Relaxed structures: In3GaSe4

A uniaxial stress strained In3GaSe4 along [11-20]. Positive strain is tensile. The atoms and the rest of the lattice relaxed, so that the only stress is the imposed one.

In3GaSe4 (P3m1), -1% uniaxial strain along [11-20], relaxed in PBE+D3(BJ) (VASP):
{"group": "Cm", "cell": {"a": 6.882, "b": 3.923, "c": 16.629, "beta": 90.0}, "sites": [["Ga", "2a", 0.4991, 0.5, 0.6665], ["In", "2a", 0.3337, 0, 0.1673], ["In", "2a", 0.3338, 0, 0.335], ["In", "2a", 0.4997, 0.5, 0.8244], ["Se", "2a", 0.0021, 0, 0.087], ["Se", "2a", 0.0022, 0, 0.4154], ["Se", "2a", 0.3313, 0, 0.9046], ["Se", "2a", 0.3315, 0, 0.5999]]}

In3GaSe4 (P3m1), +1% uniaxial strain along [11-20], relaxed in PBE+D3(BJ) (VASP):
{"group": "Cm", "cell": {"a": 6.845, "b": 4.003, "c": 16.558, "beta": 90.02}, "sites": [["Ga", "2a", 0.4993, 0.5, 0.6662], ["In", "2a", 0.0001, 0, 0.8249], ["In", "2a", 0.1667, 0.5, 0.3353], ["In", "2a", 0.1667, 0.5, 0.1668], ["Se", "2a", 0.0017, 0, 0.0872], ["Se", "2a", 0.0019, 0, 0.4151], ["Se", "2a", 0.165, 0.5, 0.6001], ["Se", "2a", 0.1651, 0.5, 0.9044]]}

In3GaSe4 (P3m1), +2% uniaxial strain along [11-20], relaxed in PBE+D3(BJ) (VASP):
{"group": "Cm", "cell": {"a": 6.826, "b": 4.042, "c": 16.52, "beta": 90.03}, "sites": [["Ga", "2a", 0.4979, 0.5, 0.666], ["In", "2a", 0.1677, 0.5, 0.3356], ["In", "2a", 0.1678, 0.5, 0.1666], ["In", "2a", 0.4992, 0.5, 0.8251], ["Se", "2a", 0.0044, 0, 0.0873], ["Se", "2a", 0.0046, 0, 0.415], ["Se", "2a", 0.1625, 0.5, 0.9042], ["Se", "2a", 0.1626, 0.5, 0.6002]]}

In3GaSe4 (P3m1), +2% uniaxial strain along [11-20], other dimensions held, relaxed in PBE+D3(BJ) (VASP):
{"group": "Cm", "cell": {"a": 6.864, "b": 4.042, "c": 16.597, "beta": 90.0}, "sites": [["Ga", "2a", 0.4992, 0.5, 0.3338], ["In", "2a", 0.0002, 0, 0.1752], ["In", "2a", 0.1667, 0.5, 0.6647], ["In", "2a", 0.1667, 0.5, 0.8331], ["Se", "2a", 0.0026, 0, 0.9118], ["Se", "2a", 0.0026, 0, 0.5858], ["Se", "2a", 0.1642, 0.5, 0.0966], ["Se", "2a", 0.1645, 0.5, 0.3991]]}
